Sc4Au4Sn3Ge (P-43m)

Sc4Au4Sn3Ge was derived from ScAuSn (F-43m) by replacing 25% of the Sn by Ge in an ordered pattern.

Method
We optimised the atoms and lattice with plane-wave r2SCAN in our DFT code, keeping the symmetry. We then ran the hybrid HSE06 (VASP) on the result. For comparison we relaxed it with PBEsol (our DFT code).

Computing times, on virtual CPUs of a shared Intel Xeon (Granite Rapids) server
Method | k-points | One run
r2SCAN (our DFT code) | 4×4×4 | 1.9 min on 1 CPU
PBEsol (our DFT code) | 4×4×4 | 60 s on 1 CPU
SCAN (VASP) | 4×4×4 | not given
HSE06 (VASP) | 2×2×2 | not given
One run is the wall time to compute the 12-atom cell from scratch, at fixed geometry with those k-points, plus any analysis of its bands, orbitals and charges, which differs between methods.

Properties
Property | Method and value
Band gap (eV) | r2SCAN gives 0.26, HSE06 gives 0.37, PBEsol gives 0.18
Formation energy (eV/atom) | r2SCAN gives −0.835, PBEsol gives −0.800
Volume per atom (Å³) | r2SCAN gives 21.94, PBEsol gives 21.51
Bulk modulus (GPa) | r2SCAN gives 102, PBEsol gives 103
Shear modulus (GPa) | r2SCAN gives 50, PBEsol gives 49
Debye temperature from elasticity (K) | r2SCAN gives 283, PBEsol gives 278

The r2SCAN gap is so narrow that the bands may be crossed or inverted.

Stability
At 0 K, PBEsol finds no imaginary vibration at the zone centre. Its r2SCAN energy of mixing from ScAuSn and ScAuGe in the F-43m structure is +10 meV/atom.

Structure
data_Sc4Au4Sn3Ge
_symmetry_space_group_name_H-M 'P-43m'
_symmetry_Int_Tables_number 215
_cell_length_a 6.41
_cell_length_b 6.41
_cell_length_c 6.41
_cell_angle_alpha 90
_cell_angle_beta 90
_cell_angle_gamma 90
loop_
_atom_site_label
_atom_site_fract_x
_atom_site_fract_y
_atom_site_fract_z
Sc1 0.5 0.5 0.5
Sc2 0 0 0.5
Ge1 0 0 0
Sn1 0 0.5 0.5
Au1 0.2449 0.2449 0.7551